Relaxed structures: Ga3P2As

In Ga3P2As, one Ga atom in 12 (next to 4 P) was replaced by Al, Fe or Sn. All runs used one cell of 24 atoms, in which the atoms and the lattice relaxed.

Al substituting for Ga (next to 4 P) in Ga3P2As (P3m1), 1 in 12, relaxed in PBEsol (VASP):
{"group": "P3m1", "cell": {"a": 7.801, "c": 9.539}, "sites": [["Al", "1a", 0, 0, 0.6671], ["As", "1b", "1/3", "2/3", 0.0845], ["As", "3d", 0.3335, 0.1668, 0.0836], ["Ga", "1b", "1/3", "2/3", 0.3406], ["Ga", "1c", "2/3", "1/3", 0.9929], ["Ga", "3d", 0.0001, 0.5, 0.6668], ["Ga", "3d", 0.1669, 0.3337, 0.9933], ["Ga", "3d", 0.3334, 0.1667, 0.3398], ["P", "1a", 0, 0, 0.4192], ["P", "1c", "2/3", "1/3", 0.7465], ["P", "3d", 0.1669, 0.3339, 0.7467], ["P", "3d", 0.5, 0.0001, 0.4196]]}

Fe substituting for Ga (next to 4 P) in Ga3P2As (P3m1), 1 in 12, spin-polarized, relaxed in PBEsol (VASP):
{"group": "P3m1", "cell": {"a": 7.746, "c": 9.487}, "sites": [["As", "1b", "1/3", "2/3", 0.0788], ["As", "3d", 0.3315, 0.1657, 0.0853], ["Fe", "1a", 0, 0, 0.6652], ["Ga", "1b", "1/3", "2/3", 0.338], ["Ga", "1c", "2/3", "1/3", 0.9951], ["Ga", "3d", 0.0022, 0.5011, 0.6689], ["Ga", "3d", 0.1654, 0.3309, 0.9885], ["Ga", "3d", 0.3308, 0.1654, 0.3435], ["P", "1a", 0, 0, 0.4332], ["P", "1c", "2/3", "1/3", 0.7476], ["P", "3d", 0.0008, 0.5004, 0.4202], ["P", "3d", 0.1568, 0.3135, 0.741]]}

Sn substituting for Ga (next to 4 P) in Ga3P2As (P3m1), 1 in 12, relaxed in PBEsol (VASP):
{"group": "P3m1", "cell": {"a": 7.889, "c": 9.574}, "sites": [["As", "1b", "1/3", "2/3", 0.0887], ["As", "3d", 0.3347, 0.1673, 0.0818], ["Ga", "1b", "1/3", "2/3", 0.3444], ["Ga", "1c", "2/3", "1/3", 0.9914], ["Ga", "3d", 0.1679, 0.3358, 0.9982], ["Ga", "3d", 0.3381, 0.169, 0.3384], ["Ga", "3d", 0.5024, 0.0048, 0.6643], ["P", "1a", 0, 0, 0.4052], ["P", "1c", "2/3", "1/3", 0.7458], ["P", "3d", 0, 0.5, 0.4184], ["P", "3d", 0.1762, 0.3524, 0.7509], ["Sn", "1a", 0, 0, 0.6686]]}
